Crystal record: SrNiPt (Imma)

SrNiPt was built from SrFePt (Imma; itself made from ScIr2 by substitution) by replacing Fe by Ni.

PBEsol: plane-wave DFT (VASP), gave the structure
SevenNet-0: machine-learned potential, relaxed for itself

Computing times, on virtual CPUs of a shared server
Method | k-points | One run
PBEsol (VASP) | 9×9×9 | 4.1 min on 2 CPUs
SevenNet-0 | n/a | under 1 s on 1 CPU
One run is the wall time to compute the 6-atom cell from scratch, at fixed geometry with those k-points, plus any analysis of its bands, orbitals and charges, which differs between methods.

The density of states is a broadened average over interpolated bands, and can be 20% or more from the value at the Fermi level itself. The properties listed below are for a state with no moment on Ni.

The crystal is orthorhombic (Imma). Its primitive cell in JSON:
{"lattice_angstrom": [[2.6345, -2.7346, -3.7133], [-2.6345, 2.7346, -3.7133], [2.6345, 2.7346, 3.7133]], "species": ["Ni", "Ni", "Sr", "Sr", "Pt", "Pt"], "fractional": [[0.5, 0.5, 0.0], [0.0, 0.5, 0.5], [0.123, 0.873, 0.25], [0.877, 0.127, 0.75], [0.5, 0.0, 0.0], [0.5, 0.5, 0.5]]}

Property | PBEsol | SevenNet-0
Formation energy (eV/atom) | −0.470 | −0.407
Volume per atom (Å³) | 17.83 | 18.79
Bulk modulus (GPa) | n/a | 98
Density of states at E_F (states/eV per atom) | 0.80 | n/a

It has no band gap in PBEsol, and the states at the Fermi level are mainly Ni d and Pt d.

At 0 K, SevenNet-0 finds no imaginary vibration in a supercell of 48 atoms.